Relaxed structures: SiO2

Biaxial strain was applied to SiO2 in the (010) plane. Positive strain is tensile. The atoms and the rest of the lattice relaxed, so that the only stress is the imposed one.

SiO2 (C2/c), relaxed in r2SCAN+D3(BJ)-ATM (our DFT code):
{"group": "C2/c", "cell": {"a": 13.703, "b": 4.812, "c": 8.626, "beta": 128.79}, "sites": [["O", "8f", 0.0614, 0.2319, 0.1803], ["O", "8f", 0.1082, 0.1591, 0.9305], ["O", "8f", 0.2106, 0.4217, 0.6818], ["Si", "4e", 0, 0.0361, 0.25], ["Si", "8f", 0.1665, 0.2591, 0.1516]]}

SiO2 (C2/c), relaxed in SCAN+rVV10 (VASP):
{"group": "C2/c", "cell": {"a": 13.674, "b": 4.789, "c": 8.588, "beta": 128.79}, "sites": [["O", "8f", 0.0606, 0.2362, 0.1784], ["O", "8f", 0.1088, 0.1566, 0.9301], ["O", "8f", 0.2107, 0.4178, 0.6797], ["Si", "4e", 0, 0.0401, 0.25], ["Si", "8f", 0.1663, 0.2622, 0.1505]]}

SiO2 (C2/c), +0.5% biaxial strain in the (010) plane, relaxed in r2SCAN (our DFT code):
{"group": "C2/c", "cell": {"a": 13.862, "b": 4.87, "c": 8.755, "beta": 128.86}, "sites": [["O", "8f", 0.066, 0.2219, 0.6901], ["O", "8f", 0.1038, 0.1629, 0.4324], ["O", "8f", 0.2122, 0.4352, 0.1891], ["Si", "4e", 0, 0.0291, 0.75], ["Si", "8f", 0.1666, 0.2501, 0.6547]]}

SiO2 (C2/c), +0.5% biaxial strain in the (010) plane, relaxed in PBEsol (our DFT code):
{"group": "C2/c", "cell": {"a": 13.945, "b": 4.942, "c": 8.825, "beta": 128.8}, "sites": [["O", "8f", 0.0667, 0.2174, 0.1919], ["O", "8f", 0.1028, 0.1638, 0.9322], ["O", "8f", 0.2142, 0.4488, 0.6929], ["Si", "4e", 0, 0.0261, 0.25], ["Si", "8f", 0.1668, 0.241, 0.1556]]}

SiO2 (C2/c), +0.5% biaxial strain in the (010) plane, relaxed in r2SCAN+D3(BJ)-ATM (our DFT code):
{"group": "C2/c", "cell": {"a": 13.771, "b": 4.811, "c": 8.67, "beta": 128.79}, "sites": [["O", "8f", 0.0631, 0.2296, 0.6838], ["O", "8f", 0.1066, 0.1608, 0.4312], ["O", "8f", 0.2107, 0.4231, 0.1836], ["Si", "4e", 0, 0.034, 0.75], ["Si", "8f", 0.1664, 0.2577, 0.6526]]}

SiO2 (C2/c), +0.5% biaxial strain in the (010) plane, relaxed in SCAN+rVV10 (VASP):
{"group": "C2/c", "cell": {"a": 13.74, "b": 4.785, "c": 8.63, "beta": 128.77}, "sites": [["O", "8f", 0.0623, 0.2328, 0.182], ["O", "8f", 0.1073, 0.1597, 0.9309], ["O", "8f", 0.2104, 0.418, 0.6819], ["Si", "4e", 0, 0.0364, 0.25], ["Si", "8f", 0.1662, 0.2615, 0.1517]]}

SiO2 (C2/c), +1% biaxial strain in the (010) plane, relaxed in r2SCAN (our DFT code):
{"group": "C2/c", "cell": {"a": 13.931, "b": 4.87, "c": 8.799, "beta": 128.86}, "sites": [["O", "8f", 0.0681, 0.2184, 0.1946], ["O", "8f", 0.1018, 0.1657, 0.9332], ["O", "8f", 0.2121, 0.4365, 0.6916], ["Si", "4e", 0, 0.0258, 0.25], ["Si", "8f", 0.1665, 0.2487, 0.156]]}

SiO2 (C2/c), +1% biaxial strain in the (010) plane, relaxed in PBEsol (our DFT code):
{"group": "C2/c", "cell": {"a": 14.014, "b": 4.951, "c": 8.869, "beta": 128.8}, "sites": [["O", "8f", 0.069, 0.2133, 0.6969], ["O", "8f", 0.1005, 0.1669, 0.433], ["O", "8f", 0.2146, 0.452, 0.1961], ["Si", "4e", 0, 0.0224, 0.75], ["Si", "8f", 0.1667, 0.2387, 0.657]]}

SiO2 (C2/c), +1% biaxial strain in the (010) plane, relaxed in r2SCAN+D3(BJ)-ATM (our DFT code):
{"group": "C2/c", "cell": {"a": 13.839, "b": 4.81, "c": 8.713, "beta": 128.79}, "sites": [["O", "8f", 0.0649, 0.2268, 0.6876], ["O", "8f", 0.105, 0.1629, 0.432], ["O", "8f", 0.2107, 0.4243, 0.1857], ["Si", "4e", 0, 0.0315, 0.75], ["Si", "8f", 0.1663, 0.2564, 0.6536]]}

SiO2 (C2/c), +1% biaxial strain in the (010) plane, relaxed in SCAN+rVV10 (VASP):
{"group": "C2/c", "cell": {"a": 13.809, "b": 4.782, "c": 8.673, "beta": 128.77}, "sites": [["O", "8f", 0.064, 0.2304, 0.6857], ["O", "8f", 0.1057, 0.1616, 0.4316], ["O", "8f", 0.2103, 0.4188, 0.1837], ["Si", "4e", 0, 0.0342, 0.75], ["Si", "8f", 0.1661, 0.2604, 0.6528]]}

SiO2 (C2/c), +1.5% biaxial strain in the (010) plane, relaxed in r2SCAN (our DFT code):
{"group": "C2/c", "cell": {"a": 14.0, "b": 4.874, "c": 8.842, "beta": 128.86}, "sites": [["O", "8f", 0.0705, 0.2143, 0.1998], ["O", "8f", 0.0995, 0.169, 0.934], ["O", "8f", 0.2122, 0.4386, 0.6946], ["Si", "4e", 0, 0.0221, 0.25], ["Si", "8f", 0.1664, 0.247, 0.1574]]}

SiO2 (C2/c), +1.5% biaxial strain in the (010) plane, relaxed in PBEsol (our DFT code):
{"group": "C2/c", "cell": {"a": 14.083, "b": 4.962, "c": 8.913, "beta": 128.8}, "sites": [["O", "8f", 0.0716, 0.2084, 0.7026], ["O", "8f", 0.0979, 0.1707, 0.4338], ["O", "8f", 0.215, 0.4556, 0.2], ["Si", "4e", 0, 0.0181, 0.75], ["Si", "8f", 0.1667, 0.2363, 0.6585]]}

SiO2 (C2/c), +1.5% biaxial strain in the (010) plane, relaxed in r2SCAN+D3(BJ)-ATM (our DFT code):
{"group": "C2/c", "cell": {"a": 13.908, "b": 4.81, "c": 8.756, "beta": 128.79}, "sites": [["O", "8f", 0.0668, 0.2236, 0.1916], ["O", "8f", 0.1032, 0.1652, 0.9327], ["O", "8f", 0.2106, 0.4257, 0.6879], ["Si", "4e", 0, 0.0286, 0.25], ["Si", "8f", 0.1662, 0.2549, 0.1548]]}

SiO2 (C2/c), +1.5% biaxial strain in the (010) plane, relaxed in SCAN+rVV10 (VASP):
{"group": "C2/c", "cell": {"a": 13.877, "b": 4.778, "c": 8.716, "beta": 128.77}, "sites": [["O", "8f", 0.0661, 0.2271, 0.6902], ["O", "8f", 0.1038, 0.1645, 0.4325], ["O", "8f", 0.21, 0.4191, 0.1859], ["Si", "4e", 0, 0.031, 0.75], ["Si", "8f", 0.166, 0.2596, 0.654]]}

SiO2 (C2/c), +1.5% biaxial strain in the (010) plane, other dimensions held, relaxed in r2SCAN (our DFT code):
{"group": "C2/c", "cell": {"a": 14.0, "b": 4.867, "c": 8.842, "beta": 128.86}, "sites": [["O", "8f", 0.0706, 0.2143, 0.6999], ["O", "8f", 0.0995, 0.1695, 0.434], ["O", "8f", 0.2119, 0.4372, 0.1945], ["Si", "4e", 0, 0.0219, 0.75], ["Si", "8f", 0.1664, 0.2478, 0.6574]]}

SiO2 (C2/c), +1.5% biaxial strain in the (010) plane, other dimensions held, relaxed in PBEsol (our DFT code):
{"group": "C2/c", "cell": {"a": 14.083, "b": 4.937, "c": 8.913, "beta": 128.8}, "sites": [["O", "8f", 0.0714, 0.2099, 0.7021], ["O", "8f", 0.0982, 0.1705, 0.4339], ["O", "8f", 0.2142, 0.4512, 0.1985], ["Si", "4e", 0, 0.0188, 0.75], ["Si", "8f", 0.1665, 0.2385, 0.6582]]}

SiO2 (C2/c), +1.5% biaxial strain in the (010) plane, other dimensions held, relaxed in r2SCAN+D3(BJ)-ATM (our DFT code):
{"group": "C2/c", "cell": {"a": 13.908, "b": 4.813, "c": 8.756, "beta": 128.79}, "sites": [["O", "8f", 0.0669, 0.2235, 0.6918], ["O", "8f", 0.1031, 0.1652, 0.4327], ["O", "8f", 0.2107, 0.4262, 0.188], ["Si", "4e", 0, 0.0286, 0.75], ["Si", "8f", 0.1663, 0.2547, 0.6549]]}

SiO2 (C2/c), +1.5% biaxial strain in the (010) plane, other dimensions held, relaxed in SCAN+rVV10 (VASP):
{"group": "C2/c", "cell": {"a": 13.877, "b": 4.79, "c": 8.716, "beta": 128.77}, "sites": [["O", "8f", 0.0662, 0.2268, 0.6904], ["O", "8f", 0.1037, 0.1641, 0.4325], ["O", "8f", 0.2103, 0.4208, 0.1862], ["Si", "4e", 0, 0.031, 0.75], ["Si", "8f", 0.1661, 0.2588, 0.6541]]}
